Cubic MoNbW2 from first principles

This crystal was modelled from TaNbW2 (F-43m; itself made from TaW3 by substitution) by replacing Ta by Mo.

PBEsol: plane-wave DFT (Quantum ESPRESSO), gave the structure
PET-OMat-S: machine-learned potential, relaxed for itself
PBE: plane-wave DFT (VASP), relaxed for itself

Computing times, on virtual CPUs of a shared server
Method | k-points | One run
PBEsol (Quantum ESPRESSO) | 11×11×11 | 2.3 min on 2 CPUs
PBE (VASP) | 11×11×11 | not given
LAK (VASP) | 11×11×11 | not given
PET-OMat-S | n/a | under 1 s on 1 CPU
One run is the wall time to compute the 4-atom cell from scratch, at fixed geometry with those k-points, plus any analysis of its bands, orbitals and charges, which differs between methods.

The density of states is a broadened average over interpolated bands, and can be 20% or more from the value at the Fermi level itself. The Fermi velocity is from interpolated bands, which at times puts it 10 to 20% too low.

Property | PBEsol | PET-OMat-S | PBE
Formation energy (eV/atom) | −0.088 | −0.074 | −0.070
Volume per atom (Å³) | 15.97 | 16.50 | 16.39
Bulk modulus (GPa) | n/a | 256 | n/a
Density of states at E_F (states/eV per atom) | 0.43 | n/a | 0.44
Highest phonon at Γ (cm⁻¹) | n/a | 245 | 245
Mean Fermi velocity (10⁵ m/s) | 7.6 | n/a | 7.5

It has no band gap in PBEsol, and the states at the Fermi level are mainly W d and Mo d.

At 0 K, PBE finds no imaginary vibration at the zone centre.

The crystal is cubic (F-43m). Its primitive cell in fractional coordinates:
a, b, c = 4.487, 4.487, 4.487 Å; α, β, γ = 60°, 60°, 60°
Nb 0.25 0.25 0.25
Mo 0 0 0
W 0.75 0.75 0.75
W 0.5 0.5 0.5